Hexagonal Nb7C3N4 from first principles

The starting structure is that of NbN (P-6m2), with 3/7 of the N replaced by C in one ordered arrangement.

We optimised the atoms and lattice with plane-wave r2SCAN in our DFT code, keeping the symmetry. For comparison we relaxed it with PBEsol (our DFT code), the machine-learned potential PET-OMat-S and the hybrid HSE06 (our DFT code).

Computing times, on virtual CPUs of a shared AMD EPYC server
Method | k-points | One run
r2SCAN (our DFT code) | 13×13×2 | 75 s on 1 CPU
r2SCAN (VASP) | 13×13×2 | not given
PBEsol (our DFT code) | 13×13×2 | 61 s on 1 CPU
r2SCAN-L (VASP) | 13×13×2 | not given
r2SCAN+rVV10 (our DFT code) | 13×13×2 | 73 s on 1 CPU
HSE06 (our DFT code) | 12×12×2 | 46 s on 8 CPUs
PET-OMat-S | n/a | under 1 s on 1 CPU
One run is the wall time to compute the 14-atom cell from scratch, at fixed geometry with those k-points, plus any analysis of its bands, orbitals and charges, which differs between methods.

The formation energy's elemental references include diamond-cubic C. HSE06 tends to make a metal's bands too wide and its moments too large, so a GGA is often nearer to measurement. The density of states is a broadened average over interpolated bands, and can be 20% or more from the value at the Fermi level itself.

data_Nb7C3N4
_symmetry_space_group_name_H-M 'P-6m2'
_symmetry_Int_Tables_number 187
_cell_length_a 2.996
_cell_length_b 2.996
_cell_length_c 20.04
_cell_angle_alpha 90
_cell_angle_beta 90
_cell_angle_gamma 120
loop_
_atom_site_label
_atom_site_fract_x
_atom_site_fract_y
_atom_site_fract_z
C1 0.6667 0.3333 0.2139
C2 0.6667 0.3333 0.5
N1 0.6667 0.3333 0.0698
N2 0.6667 0.3333 0.357
Nb1 0 0 0.1435
Nb2 0 0 0
Nb3 0 0 0.2849
Nb4 0 0 0.4293

Formation energy (eV/atom): r2SCAN gives −0.905, PBEsol gives −0.886, PET-OMat-S gives −0.780, HSE06 gives −0.859
Bulk modulus (GPa): PBEsol gives 314, PET-OMat-S gives 292, HSE06 gives 323
Density of states within 0.4 eV of E_F (states/eV per atom): r2SCAN gives 0.44, PBEsol gives 0.45, HSE06 gives 0.35
Shear modulus (GPa): PBEsol gives 186, PET-OMat-S gives 178, HSE06 gives 199

At 0 K, PBEsol finds no imaginary vibration at the zone centre.